Relaxed structures: Hf6PtAl2

A uniaxial stress strained Hf6PtAl2 along [1-100]. Positive strain is tensile. The atoms and the rest of the lattice relaxed, so that the only stress is the imposed one.

Hf6PtAl2 (P-62m), relaxed in r2SCAN (VASP):
{"group": "P-62m", "cell": {"a": 7.902, "c": 3.335}, "sites": [["Al", "2d", "1/3", "2/3", 0.5], ["Hf", "3f", 0, 0.6011, 0], ["Hf", "3g", 0, 0.2668, 0.5], ["Pt", "1a", 0, 0, 0]]}

Hf6PtAl2 (P-62m), relaxed in PBEsol (VASP):
{"group": "P-62m", "cell": {"a": 7.861, "c": 3.302}, "sites": [["Al", "2d", "1/3", "2/3", 0.5], ["Hf", "3f", 0, 0.6022, 0], ["Hf", "3g", 0, 0.2684, 0.5], ["Pt", "1a", 0, 0, 0]]}

Hf6PtAl2 (P-62m), relaxed in rSCAN (VASP):
{"group": "P-62m", "cell": {"a": 7.898, "c": 3.333}, "sites": [["Al", "2d", "1/3", "2/3", 0.5], ["Hf", "3f", 0, 0.6011, 0], ["Hf", "3g", 0, 0.2673, 0.5], ["Pt", "1a", 0, 0, 0]]}

Hf6PtAl2 (P-62m), -0.8% uniaxial strain along [1-100], relaxed in r2SCAN (VASP):
{"group": "Amm2", "cell": {"a": 3.34, "b": 13.579, "c": 7.926}, "sites": [["Al", "4e", 0.5, 0.167, 0.5002], ["Hf", "2a", 0, 0, 0.3991], ["Hf", "2b", 0.5, 0, 0.7326], ["Hf", "4d", 0, 0.1995, 0.8005], ["Hf", "4e", 0.5, 0.1329, 0.1343], ["Pt", "2a", 0, 0, 0.9983]]}

Hf6PtAl2 (P-62m), -0.8% uniaxial strain along [1-100], relaxed in PBEsol (VASP):
{"group": "Amm2", "cell": {"a": 3.308, "b": 13.508, "c": 7.885}, "sites": [["Al", "4e", 0.5, 0.1671, 0.5001], ["Hf", "2a", 0, 0, 0.398], ["Hf", "2b", 0.5, 0, 0.7311], ["Hf", "4d", 0, 0.1988, 0.801], ["Hf", "4e", 0.5, 0.1337, 0.1351], ["Pt", "2a", 0, 0, 0.9984]]}

Hf6PtAl2 (P-62m), +0.8% uniaxial strain along [1-100], relaxed in r2SCAN (VASP):
{"group": "Amm2", "cell": {"a": 3.329, "b": 13.798, "c": 7.877}, "sites": [["Al", "4e", 0.5, 0.1663, 0.5002], ["Hf", "2a", 0, 0, 0.6013], ["Hf", "2b", 0.5, 0, 0.2662], ["Hf", "4d", 0, 0.1995, 0.1994], ["Hf", "4e", 0.5, 0.134, 0.8675], ["Pt", "2a", 0, 0, 0.9982]]}

Hf6PtAl2 (P-62m), +0.8% uniaxial strain along [1-100], relaxed in PBEsol (VASP):
{"group": "Amm2", "cell": {"a": 3.295, "b": 13.725, "c": 7.838}, "sites": [["Al", "4e", 0.5, 0.1662, 0.5001], ["Hf", "2a", 0, 0, 0.6026], ["Hf", "2b", 0.5, 0, 0.268], ["Hf", "4d", 0, 0.1989, 0.1987], ["Hf", "4e", 0.5, 0.1347, 0.8667], ["Pt", "2a", 0, 0, 0.9983]]}

Hf6PtAl2 (P-62m), +1.6% uniaxial strain along [1-100], relaxed in r2SCAN (VASP):
{"group": "Amm2", "cell": {"a": 3.323, "b": 13.907, "c": 7.854}, "sites": [["Al", "4e", 0.5, 0.1659, 0.5004], ["Hf", "2a", 0, 0, 0.6016], ["Hf", "2b", 0.5, 0, 0.2657], ["Hf", "4d", 0, 0.1995, 0.1993], ["Hf", "4e", 0.5, 0.1345, 0.8684], ["Pt", "2a", 0, 0, 0.9964]]}

Hf6PtAl2 (P-62m), +1.6% uniaxial strain along [1-100], relaxed in PBEsol (VASP):
{"group": "Amm2", "cell": {"a": 3.29, "b": 13.834, "c": 7.813}, "sites": [["Al", "4e", 0.5, 0.1658, 0.5003], ["Hf", "2a", 0, 0, 0.6029], ["Hf", "2b", 0.5, 0, 0.2674], ["Hf", "4d", 0, 0.199, 0.1986], ["Hf", "4e", 0.5, 0.1352, 0.8676], ["Pt", "2a", 0, 0, 0.9967]]}

Hf6PtAl2 (P-62m), +1.6% uniaxial strain along [1-100], relaxed in rSCAN (VASP):
{"group": "Amm2", "cell": {"a": 3.321, "b": 13.899, "c": 7.85}, "sites": [["Al", "4e", 0.5, 0.1658, 0.5004], ["Hf", "2a", 0, 0, 0.6017], ["Hf", "2b", 0.5, 0, 0.2661], ["Hf", "4d", 0, 0.1995, 0.1993], ["Hf", "4e", 0.5, 0.1347, 0.8682], ["Pt", "2a", 0, 0, 0.9963]]}

Hf6PtAl2 (P-62m), +1.6% uniaxial strain along [1-100], other dimensions held, relaxed in r2SCAN (VASP):
{"group": "Amm2", "cell": {"a": 3.334, "b": 13.907, "c": 7.903}, "sites": [["Al", "4e", 0.5, 0.1661, 0.5003], ["Hf", "2a", 0, 0, 0.6014], ["Hf", "2b", 0.5, 0, 0.2655], ["Hf", "4d", 0, 0.1996, 0.1994], ["Hf", "4e", 0.5, 0.1339, 0.8681], ["Pt", "2a", 0, 0, 0.9974]]}

Hf6PtAl2 (P-62m), +1.6% uniaxial strain along [1-100], other dimensions held, relaxed in PBEsol (VASP):
{"group": "Amm2", "cell": {"a": 3.302, "b": 13.834, "c": 7.861}, "sites": [["Al", "4e", 0.5, 0.1661, 0.5002], ["Hf", "2a", 0, 0, 0.6026], ["Hf", "2b", 0.5, 0, 0.2672], ["Hf", "4d", 0, 0.199, 0.1987], ["Hf", "4e", 0.5, 0.1347, 0.8674], ["Pt", "2a", 0, 0, 0.9976]]}
